Computed properties of HfCu2Al (P63/mmc)

HfCu2Al was derived from TiCu2Al (P63/mmc) by replacing Ti by Hf.

Our DFT code relaxed the cell in r2SCAN, with our DFT code's soft PAW datasets, plane waves to 500 eV, Gaussian smearing of 0.1 eV. That geometry also served for the hybrid HSE06 (our DFT code). A copy was also relaxed with PBEsol (our DFT code).

Computing times, on virtual CPUs of a shared AMD EPYC server
Method | k-points | One run
r2SCAN (our DFT code) | 10×10×5 | 43 s on 1 CPU
PBEsol (our DFT code) | 10×10×5 | 36 s on 1 CPU
r2SCAN+D3(BJ)-ATM (our DFT code) | 10×10×5 | 36 s on 1 CPU
r2SCAN-L (VASP) | 10×10×5 | not given
HSE06 (our DFT code) | 8×8×4 | 53 s on 6 CPUs
HISS (our DFT code) | 8×8×4 | 45 s on 6 CPUs
One run is the wall time to compute the 8-atom cell from scratch, at fixed geometry with those k-points, plus any analysis of its bands, orbitals and charges, which differs between methods.

The resistivity is only the part that phonons cause in a perfect, ordered crystal, by the Boltzmann equation with harmonic phonons and no thermal expansion. In tests, half of 74 compounds measured 1.1 to 2 times r2SCAN's value, or 1.2 to 2.1 times PBEsol's, in part from their defects. A quarter measured more, carbides often several times as much, and a few about a third less than was computed. Spin-orbit coupling is left out, and can matter with Hf: in tests with Ta, W, Re, Ir and Pt, leaving it out put the resistivity 4 to 36% low. The mean over directions is the inverse of the mean conductivity, and is near a polycrystal's value. HSE06 tends to make a metal's bands too wide and its moments too large, so a GGA is often nearer to measurement. The density of states is a broadened average over interpolated bands, and can be 20% or more from the value at the Fermi level itself.

Hexagonal, P63/mmc (No. 194), with a = 4.178 Å, c = 7.915 Å
Al 2a (0, 0, 0)
Hf 2c (1/3, 2/3, 1/4)
Cu 4f (2/3, 1/3, 0.089)

Property | r2SCAN | HSE06 | PBEsol
Formation energy (eV/atom) | −0.362 | n/a | −0.348
Volume per atom (Å³) | 14.95 | n/a | 14.77
Resistivity from phonons at 300 K (mean over directions), in μΩ cm | 21.5 | n/a | 21.5
Bulk modulus (GPa) | n/a | n/a | 147
Density of states at E_F (states/eV per atom) | 0.30 | 0.23 | 0.33

It has no band gap in r2SCAN. It has none in HSE06 or HISS either.

A sample of this composition has been made, with a cell that fits Fm-3m (quoted by Guo et al., 2024).

At 0 K, r2SCAN finds no imaginary vibration in a supercell of 256 atoms.